Computed properties of Ta3Mo3ZnGe (R3)

The starting structure is that of Nb3Mo3SnGe (R3), with Nb replaced by Ta and Sn replaced by Zn.

The geometry is from PBE (GPAW, 500 eV cutoff) under symmetry constraints. Values from the machine-learned potential PET-OMAD-S follow a separate relaxation.

Computing times, on virtual CPUs of a shared server
Method | k-points | One run
PBE (GPAW) | 8×8×8 | 2.3 min on 8 CPUs
PET-OMAD-S | n/a | under 1 s on 1 CPU
One run is the wall time to compute the 8-atom cell from scratch, at fixed geometry with those k-points, plus any analysis of its bands, orbitals and charges, which differs between methods.

The density of states is a broadened average over interpolated bands, and can be 20% or more from the value at the Fermi level itself. The k-mesh alone can make changes of about 3% in the density of states, so its trend here is hardly resolved.

The crystal is trigonal (R3). Its primitive cell in POSCAR format:
Ta3Mo3ZnGe
1.0
2.9192 2.0678 3.5816
2.9192 -4.1357 0
2.9192 2.0678 -3.5816
Zn Ge Mo Ta
1 1 3 3
Direct
0.9985 0.9985 0.9985
0.5011 0.5011 0.5011
0.0011 0.4988 0.7471
0.4988 0.7471 0.0011
0.7471 0.0011 0.4988
0.9983 0.504 0.2511
0.504 0.2511 0.9983
0.2511 0.9983 0.504

At 0 K, PET-OMAD-S finds no imaginary vibration in a supercell of 64 atoms.

Property | PBE | PET-OMAD-S
Formation energy (eV/atom) | −0.101 | −0.138
Volume per atom (Å³) | 16.22 | 15.67
Bulk modulus (GPa) | n/a | 204
Density of states at E_F (states/eV per atom) | 0.79 | n/a

It has no band gap in PBE, and the states at the Fermi level are mainly Mo d and Ta d.